Relaxed structures: Ni2Ge

Biaxial strain was applied to Ni2Ge in the (010) plane. Positive strain is tensile. The atoms and the rest of the lattice relaxed, so that the only stress is the imposed one.

Ni2Ge (Pnma), -1.5% biaxial strain in the (010) plane, relaxed in PBE (VASP):
{"group": "Pnma", "cell": {"a": 5.081, "b": 3.9, "c": 7.165}, "sites": [["Ge", "4c", 0.2099, 0.75, 0.1107], ["Ni", "4c", 0.0405, 0.75, 0.7897], ["Ni", "4c", 0.1755, 0.75, 0.4398]]}

Ni2Ge (Pnma), -0.75% biaxial strain in the (010) plane, relaxed in PBE (VASP):
{"group": "Pnma", "cell": {"a": 5.12, "b": 3.869, "c": 7.219}, "sites": [["Ge", "4c", 0.2108, 0.75, 0.1122], ["Ni", "4c", 0.0427, 0.75, 0.7913], ["Ni", "4c", 0.1731, 0.75, 0.4401]]}

Ni2Ge (Pnma), +0.75% biaxial strain in the (010) plane, relaxed in PBE (VASP):
{"group": "Pnma", "cell": {"a": 5.197, "b": 3.809, "c": 7.328}, "sites": [["Ge", "4c", 0.213, 0.75, 0.1147], ["Ni", "4c", 0.0459, 0.75, 0.794], ["Ni", "4c", 0.1689, 0.75, 0.4399]]}

Ni2Ge (Pnma), +1.5% biaxial strain in the (010) plane, relaxed in PBE (VASP):
{"group": "Pnma", "cell": {"a": 5.236, "b": 3.779, "c": 7.383}, "sites": [["Ge", "4c", 0.2141, 0.75, 0.1156], ["Ni", "4c", 0.0474, 0.75, 0.7949], ["Ni", "4c", 0.1669, 0.75, 0.4395]]}

Ni2Ge (Pnma), +1.5% biaxial strain in the (010) plane, other dimensions held, relaxed in PBE (VASP):
{"group": "Pnma", "cell": {"a": 5.236, "b": 3.839, "c": 7.383}, "sites": [["Ge", "4c", 0.2149, 0.75, 0.1156], ["Ni", "4c", 0.0452, 0.75, 0.7958], ["Ni", "4c", 0.1687, 0.75, 0.4406]]}
